La4TlNiO8 (Cmmm)

The starting structure is that of LiLa4CuO8 (Cmmm), with Cu replaced by Ni, and Li replaced by Tl.

VASP relaxed the atoms and the lattice in PBE+U, with PBE PAW potentials (O, Ni_pv, La, Tl_d), a 520 eV cutoff, Gaussian smearing of 0.05 eV, U = 6.2 eV on Ni d and 4×4×4 k-points along the computed cell's own vectors. r2SCAN was run once at that geometry, with no U, from the same starting spins. The spins are collinear and spin–orbit coupling is left out, so no moment has an orbital part. An atom's moment is the part within a sphere round it, so the atoms' moments needn't add up to the cell's. In a test, such moments on V to Ni lay typically 0.2 to 0.4 μB from measured ordered moments. In a test, a search of spin orders like the one below ended with antiparallel spins for three in four known antiferromagnets, and with parallel ones for seven in eight ferromagnets.

Computing times, on virtual CPUs of a shared Intel Xeon server
Method | k-points | Work | Runs | Total CPU time
PBE+U (VASP) | 4×4×4 | 1 cell of 14 atoms, relaxed | 16 | 17 h
r2SCAN (VASP) | 4×4×4 | 1 cell of 14 atoms, fixed geometry | 1 | 59 min
A total includes any relaxation, mostly from another method's geometry, and further runs for band edges, spin states, other properties or references, whose cells and meshes can differ.

A machine-learned potential finds that the relaxed structure, once disturbed, distorts and gains about 177 meV per atom or more. In a metal, r2SCAN tends to overstate moments. The PBE+U formation energy is against the pure elements, each relaxed by the same method but with no U on Ni. It includes the fitted corrections of Wang et al. (2021) that the Materials Project uses: −0.687 eV for each O and −2.541 eV for each Ni. In a test on known compounds, such values lay typically 0.05 eV per atom from measured enthalpies, and over 0.18 in one case of ten. It doesn't show whether the crystal is stable against other compounds.

The crystal is orthorhombic, Cmmm (No. 65), with a = 5.933 Å, b = 12.587 Å, c = 5.904 Å. These and the sites are of the conventional cell, and the computed one has 14 atoms.

Element | Site | Position | Spin moment in PBE+U (μB) | Spin moment in r2SCAN (μB)
O | 8o | 0.2316, 0, 0.2311 | −0.03 | −0.02
O | 4i | 0, 0.1873, 0 | 0.03 | 0.05
O | 4j | 0, 0.3042, 1/2 | −0.03 | −0.03
Ni | 2a | 0, 0, 0 | 1.63 | 1.41
La | 4j | 0, 0.1332, 1/2 | −0.01 | −0.01
La | 4i | 0, 0.3604, 0 | 0.00 | 0.01
Tl | 2c | 0, 1/2, 1/2 | −0.15 | −0.13

Net spin moment of the 14-atom cell: PBE+U gives 1.29 μB, r2SCAN gives 1.25 μB
Formation energy: PBE+U gives −2.742 eV/atom
Volume: PBE+U gives 15.75 Å³ per atom

In PBE+U the state given has parallel spins, and no gap or one of under 0.1 eV. Its spins started with sizes of 1 μB on Ni. The crystal was first relaxed from a start with parallel spins, and two other patterns of signs were then tried at that geometry. The first state is the one given. The nearest other had antiparallel spins that cancel, and lay 2 meV per atom of Ni above it. So small a difference leaves the true order open. The relaxation kept the symmetry of the atoms and their starting spins. Any distortions of under 0.02 Å were then averaged out.